Relaxed structures: GaBN2

In GaBN2, every Ga atom was replaced by Al or In. Each began in the structure of GaBN2, and the atoms and the lattice relaxed within its symmetry.

GaBN2 (P-6m2), unstable to distortion according to a learned potential, relaxed in rev-vdW-DF2 (Quantum ESPRESSO) (doubtful: two programs disagree under rev-vdW-DF2):
{"group": "P-6m2", "cell": {"a": 2.941, "c": 6.766}, "sites": [["B", "1a", 0, 0, 0], ["Ga", "1b", 0, 0, 0.5], ["N", "1d", "1/3", "2/3", 0.5], ["N", "1e", "2/3", "1/3", 0]]}

GaBN2 (P-6m2), unstable to distortion according to a learned potential, relaxed in LDA (VASP):
{"group": "P-6m2", "cell": {"a": 2.906, "c": 6.645}, "sites": [["B", "1a", 0, 0, 0], ["Ga", "1b", 0, 0, 0.5], ["N", "1d", "1/3", "2/3", 0.5], ["N", "1e", "2/3", "1/3", 0]]}

GaBN2 (P-6m2), unstable to distortion according to a learned potential, relaxed in BEEF-vdW (VASP) (doubtful: it relaxed to a cell whose proportions differ from the given one's by over 8%):
{"group": "P-6m2", "cell": {"a": 2.947, "c": 7.777}, "sites": [["B", "1a", 0, 0, 0], ["Ga", "1b", 0, 0, 0.5], ["N", "1d", "1/3", "2/3", 0.5], ["N", "1e", "2/3", "1/3", 0]]}

AlBN2 (P-6m2), unstable to distortion according to a learned potential, relaxed in BEEF-vdW (VASP) (doubtful: it relaxed to a cell whose proportions differ from the given one's by over 8%):
{"group": "P-6m2", "cell": {"a": 2.877, "c": 7.754}, "sites": [["Al", "1b", 0, 0, 0.5], ["B", "1a", 0, 0, 0], ["N", "1d", "1/3", "2/3", 0.5], ["N", "1e", "2/3", "1/3", 0]]}

InBN2 (P-6m2), unstable to distortion according to a learned potential, relaxed in LDA (VASP):
{"group": "P-6m2", "cell": {"a": 3.198, "c": 6.425}, "sites": [["B", "1a", 0, 0, 0], ["In", "1b", 0, 0, 0.5], ["N", "1d", "1/3", "2/3", 0.5], ["N", "1e", "2/3", "1/3", 0]]}

InBN2 (P-6m2), unstable to distortion according to a learned potential, relaxed in BEEF-vdW (VASP) (doubtful: it relaxed to a cell whose proportions differ from the given one's by over 8%):
{"group": "P-6m2", "cell": {"a": 3.261, "c": 7.479}, "sites": [["B", "1a", 0, 0, 0], ["In", "1b", 0, 0, 0.5], ["N", "1d", "1/3", "2/3", 0.5], ["N", "1e", "2/3", "1/3", 0]]}

InBN2 (P-6m2), held on the lattice of GaBN2, relaxed in r2SCAN+rVV10 (VASP) (doubtful: two programs disagree under rev-vdW-DF2):
{"group": "P-6m2", "cell": {"a": 2.926, "c": 6.748}, "sites": [["B", "1a", 0, 0, 0], ["In", "1b", 0, 0, 0.5], ["N", "1d", "1/3", "2/3", 0.5], ["N", "1e", "2/3", "1/3", 0]]}

InBN2 (P-6m2), held on the lattice of GaBN2, relaxed in rev-vdW-DF2 (Quantum ESPRESSO) (doubtful: two programs disagree under rev-vdW-DF2):
{"group": "P-6m2", "cell": {"a": 2.941, "c": 6.754}, "sites": [["B", "1a", 0, 0, 0], ["In", "1b", 0, 0, 0.5], ["N", "1d", "1/3", "2/3", 0.5], ["N", "1e", "2/3", "1/3", 0]]}

InBN2 (P-6m2), held on the lattice of GaBN2, relaxed in LDA (VASP):
{"group": "P-6m2", "cell": {"a": 2.906, "c": 6.645}, "sites": [["B", "1a", 0, 0, 0], ["In", "1b", 0, 0, 0.5], ["N", "1d", "1/3", "2/3", 0.5], ["N", "1e", "2/3", "1/3", 0]]}

InBN2 (P-6m2), held on the lattice of GaBN2, relaxed in BEEF-vdW (VASP) (doubtful: it relaxed to a cell whose proportions differ from the given one's by over 8%):
{"group": "P-6m2", "cell": {"a": 2.947, "c": 7.778}, "sites": [["B", "1a", 0, 0, 0], ["In", "1b", 0, 0, 0.5], ["N", "1d", "1/3", "2/3", 0.5], ["N", "1e", "2/3", "1/3", 0]]}
